Relaxed structures: Ge3Si

One point defect at a time was put into Ge3Si: Si vacancy (site 1 of 3); Si vacancy (site 2 of 3); Si vacancy (site 3 of 3). The perfect cell has 72 atoms. Its lattice was held, and the atoms relaxed.

A neutral Si vacancy (site 1 of 3) in Ge3Si (P3), 72-atom cell, relaxed in r2SCAN:
{"group": "R3", "cell": {"a": 11.848, "c": 39.15}, "sites": [["Ge", "9b", 0.0003, 0.6669, 0.0951], ["Ge", "9b", 0.0003, 0.3335, 0.9896], ["Ge", "9b", 0.0004, 0.3335, 0.0938], ["Ge", "9b", 0.0008, 0.6668, 0.9278], ["Ge", "9b", 0.0009, 0.3339, 0.9264], ["Ge", "9b", 0.0042, 0.3364, 0.8233], ["Ge", "9b", 0.1989, 0.1019, 0.1747], ["Ge", "9b", 0.2152, 0.1082, 0.0742], ["Ge", "9b", 0.2167, 0.1092, 0.2383], ["Ge", "9b", 0.2177, 0.1096, 0.5729], ["Ge", "9b", 0.2178, 0.11, 0.9063], ["Ge", "9b", 0.2185, 0.11, 0.4064], ["Ge", "9b", 0.2186, 0.11, 0.7398], ["Ge", "9b", 0.2189, 0.1136, 0.8435], ["Ge", "9b", 0.219, 0.1122, 0.0103], ["Ge", "9b", 0.2195, 0.1125, 0.3435], ["Ge", "9b", 0.2196, 0.1122, 0.5098], ["Ge", "9b", 0.2197, 0.1126, 0.6768], ["Si", "3a", 0, 0, 0.0986], ["Si", "3a", 0, 0, 0.2617], ["Si", "3a", 0, 0, 0.3221], ["Si", "3a", 0, 0, 0.4278], ["Si", "3a", 0, 0, 0.4884], ["Si", "3a", 0, 0, 0.5947], ["Si", "3a", 0, 0, 0.6553], ["Si", "3a", 0, 0, 0.7611], ["Si", "3a", 0, 0, 0.8217], ["Si", "3a", 0, 0, 0.928], ["Si", "3a", 0, 0, 0.9888], ["Si", "9b", 0.0002, 0.6667, 0.9898], ["Si", "9b", 0.0047, 0.6667, 0.8233]]}

A neutral Si vacancy (site 1 of 3) in Ge3Si (P3), 72-atom cell, relaxed in PBEsol:
{"group": "R3", "cell": {"a": 11.843, "c": 39.091}, "sites": [["Ge", "9b", 0.0003, 0.333, 0.9894], ["Ge", "9b", 0.0011, 0.3343, 0.7607], ["Ge", "9b", 0.0014, 0.667, 0.7619], ["Ge", "9b", 0.0019, 0.6673, 0.9277], ["Ge", "9b", 0.002, 0.3344, 0.9262], ["Ge", "9b", 0.0072, 0.3379, 0.8236], ["Ge", "9b", 0.1843, 0.0948, 0.1733], ["Ge", "9b", 0.21, 0.1056, 0.0745], ["Ge", "9b", 0.2155, 0.1088, 0.2374], ["Ge", "9b", 0.2178, 0.1101, 0.9061], ["Ge", "9b", 0.2179, 0.1097, 0.5728], ["Ge", "9b", 0.2184, 0.112, 0.0107], ["Ge", "9b", 0.2188, 0.1102, 0.7399], ["Ge", "9b", 0.2189, 0.1102, 0.4066], ["Ge", "9b", 0.2192, 0.7719, 0.5099], ["Ge", "9b", 0.2196, 0.1127, 0.3436], ["Ge", "9b", 0.2198, 0.1127, 0.6768], ["Ge", "9b", 0.2202, 0.1124, 0.5095], ["Si", "3a", 0, 0, 0.1041], ["Si", "3a", 0, 0, 0.2619], ["Si", "3a", 0, 0, 0.3222], ["Si", "3a", 0, 0, 0.4279], ["Si", "3a", 0, 0, 0.4884], ["Si", "3a", 0, 0, 0.5947], ["Si", "3a", 0, 0, 0.6552], ["Si", "3a", 0, 0, 0.7612], ["Si", "3a", 0, 0, 0.8218], ["Si", "3a", 0, 0, 0.9279], ["Si", "3a", 0, 0, 0.9884], ["Si", "9b", 0.0002, 0.6665, 0.6563], ["Si", "9b", 0.0077, 0.6676, 0.8235]]}

A neutral Si vacancy (site 2 of 3) in Ge3Si (P3), 72-atom cell, relaxed in r2SCAN:
{"group": "R3", "cell": {"a": 11.848, "c": 39.15}, "sites": [["Ge", "9b", 0.0001, 0.3322, 0.9901], ["Ge", "9b", 0.0003, 0.333, 0.9269], ["Ge", "9b", 0.0003, 0.6662, 0.5949], ["Ge", "9b", 0.0006, 0.3338, 0.1559], ["Ge", "9b", 0.0055, 0.6674, 0.7611], ["Ge", "9b", 0.0056, 0.338, 0.7597], ["Ge", "9b", 0.1915, 0.0965, 0.0752], ["Ge", "9b", 0.2173, 0.1115, 0.0114], ["Ge", "9b", 0.2177, 0.1115, 0.1756], ["Ge", "9b", 0.2177, 0.1095, 0.2393], ["Ge", "9b", 0.2181, 0.11, 0.7394], ["Ge", "9b", 0.2181, 0.1098, 0.4067], ["Ge", "9b", 0.2184, 0.1101, 0.906], ["Ge", "9b", 0.2185, 0.1101, 0.5733], ["Ge", "9b", 0.2189, 0.1122, 0.3436], ["Ge", "9b", 0.2194, 0.1126, 0.6766], ["Ge", "9b", 0.2198, 0.1128, 0.843], ["Ge", "9b", 0.2199, 0.1126, 0.5102], ["Si", "3a", 0, 0, 0.1523], ["Si", "3a", 0, 0, 0.2611], ["Si", "3a", 0, 0, 0.3218], ["Si", "3a", 0, 0, 0.4284], ["Si", "3a", 0, 0, 0.489], ["Si", "3a", 0, 0, 0.5946], ["Si", "3a", 0, 0, 0.6551], ["Si", "3a", 0, 0, 0.7611], ["Si", "3a", 0, 0, 0.8217], ["Si", "3a", 0, 0, 0.9274], ["Si", "3a", 0, 0, 0.9878], ["Si", "9b", 0.0003, 0.668, 0.9902], ["Si", "9b", 0.0008, 0.6672, 0.156]]}

A neutral Si vacancy (site 2 of 3) in Ge3Si (P3), 72-atom cell, relaxed in PBEsol:
{"group": "R3", "cell": {"a": 11.843, "c": 39.091}, "sites": [["Ge", "9b", 0.0002, 0.6656, 0.5951], ["Ge", "9b", 0.0002, 0.3345, 0.5937], ["Ge", "9b", 0.0011, 0.3343, 0.8225], ["Ge", "9b", 0.002, 0.3351, 0.657], ["Ge", "9b", 0.0082, 0.6683, 0.7609], ["Ge", "9b", 0.0082, 0.3395, 0.7595], ["Ge", "9b", 0.1787, 0.0901, 0.0763], ["Ge", "9b", 0.2124, 0.109, 0.1752], ["Ge", "9b", 0.2163, 0.1111, 0.0122], ["Ge", "9b", 0.2171, 0.1093, 0.2389], ["Ge", "9b", 0.2184, 0.1104, 0.7396], ["Ge", "9b", 0.2185, 0.1102, 0.9058], ["Ge", "9b", 0.2186, 0.11, 0.407], ["Ge", "9b", 0.2188, 0.1102, 0.5733], ["Ge", "9b", 0.2189, 0.1122, 0.3438], ["Ge", "9b", 0.2195, 0.1128, 0.6766], ["Ge", "9b", 0.22, 0.113, 0.8428], ["Ge", "9b", 0.2204, 0.1128, 0.5102], ["Si", "3a", 0, 0, 0.1466], ["Si", "3a", 0, 0, 0.2615], ["Si", "3a", 0, 0, 0.322], ["Si", "3a", 0, 0, 0.4286], ["Si", "3a", 0, 0, 0.4891], ["Si", "3a", 0, 0, 0.5947], ["Si", "3a", 0, 0, 0.6551], ["Si", "3a", 0, 0, 0.7611], ["Si", "3a", 0, 0, 0.8216], ["Si", "3a", 0, 0, 0.9273], ["Si", "3a", 0, 0, 0.9877], ["Si", "9b", 0.0001, 0.6687, 0.9904], ["Si", "9b", 0.0003, 0.6681, 0.1559]]}

A neutral Si vacancy (site 3 of 3) in Ge3Si (P3), 72-atom cell, relaxed in r2SCAN:
{"group": "R3", "cell": {"a": 11.848, "c": 39.15}, "sites": [["Ge", "3a", 0, 0, 0.0946], ["Ge", "3a", 0, 0, 0.2615], ["Ge", "3a", 0, 0, 0.4346], ["Ge", "3a", 0, 0, 0.5951], ["Ge", "3a", 0, 0, 0.7613], ["Ge", "3a", 0, 0, 0.9282], ["Ge", "9b", 0, 0.6664, 0.9896], ["Ge", "9b", 0.0002, 0.6667, 0.4271], ["Ge", "9b", 0.001, 0.6672, 0.2597], ["Ge", "9b", 0.0035, 0.6677, 0.1565], ["Ge", "9b", 0.2025, 0.0982, 0.5079], ["Ge", "9b", 0.218, 0.4429, 0.7398], ["Ge", "9b", 0.218, 0.4436, 0.9063], ["Ge", "9b", 0.2182, 0.4429, 0.4064], ["Ge", "9b", 0.2184, 0.4465, 0.8435], ["Ge", "9b", 0.2185, 0.4437, 0.5729], ["Ge", "9b", 0.2188, 0.4447, 0.2382], ["Ge", "9b", 0.2194, 0.4456, 0.6767], ["Ge", "9b", 0.2195, 0.4459, 0.3434], ["Ge", "9b", 0.2196, 0.1067, 0.4077], ["Ge", "9b", 0.2198, 0.4458, 0.5098], ["Ge", "9b", 0.2199, 0.1066, 0.3438], ["Si", "3a", 0, 0, 0.1562], ["Si", "3a", 0, 0, 0.3232], ["Si", "3a", 0, 0, 0.6565], ["Si", "3a", 0, 0, 0.8229], ["Si", "3a", 0, 0, 0.9899], ["Si", "9b", 0.0001, 0.3294, 0.4886], ["Si", "9b", 0.0001, 0.3337, 0.0948], ["Si", "9b", 0.0003, 0.3334, 0.3219], ["Si", "9b", 0.0009, 0.3341, 0.261]]}

A neutral Si vacancy (site 3 of 3) in Ge3Si (P3), 72-atom cell, relaxed in PBEsol:
{"group": "R3", "cell": {"a": 11.843, "c": 39.091}, "sites": [["Ge", "3a", 0, 0, 0.0947], ["Ge", "3a", 0, 0, 0.2613], ["Ge", "3a", 0, 0, 0.4392], ["Ge", "3a", 0, 0, 0.5954], ["Ge", "3a", 0, 0, 0.7613], ["Ge", "3a", 0, 0, 0.9282], ["Ge", "9b", 0.0002, 0.6672, 0.3227], ["Ge", "9b", 0.0012, 0.6672, 0.094], ["Ge", "9b", 0.0019, 0.6677, 0.2594], ["Ge", "9b", 0.0066, 0.6698, 0.1569], ["Ge", "9b", 0.1881, 0.0907, 0.5068], ["Ge", "9b", 0.2152, 0.1044, 0.4078], ["Ge", "9b", 0.217, 0.4459, 0.8432], ["Ge", "9b", 0.2175, 0.4425, 0.7399], ["Ge", "9b", 0.2176, 0.4434, 0.9061], ["Ge", "9b", 0.218, 0.4423, 0.4065], ["Ge", "9b", 0.2183, 0.4434, 0.5727], ["Ge", "9b", 0.2189, 0.4456, 0.2374], ["Ge", "9b", 0.2192, 0.4454, 0.6768], ["Ge", "9b", 0.2194, 0.4456, 0.3436], ["Ge", "9b", 0.2198, 0.1064, 0.3441], ["Ge", "9b", 0.22, 0.4451, 0.5095], ["Si", "3a", 0, 0, 0.1564], ["Si", "3a", 0, 0, 0.323], ["Si", "3a", 0, 0, 0.6567], ["Si", "3a", 0, 0, 0.8229], ["Si", "3a", 0, 0, 0.9898], ["Si", "9b", 0.0002, 0.3338, 0.9884], ["Si", "9b", 0.0015, 0.3348, 0.095], ["Si", "9b", 0.0018, 0.3347, 0.2609], ["Si", "9b", 0.007, 0.3399, 0.1555]]}
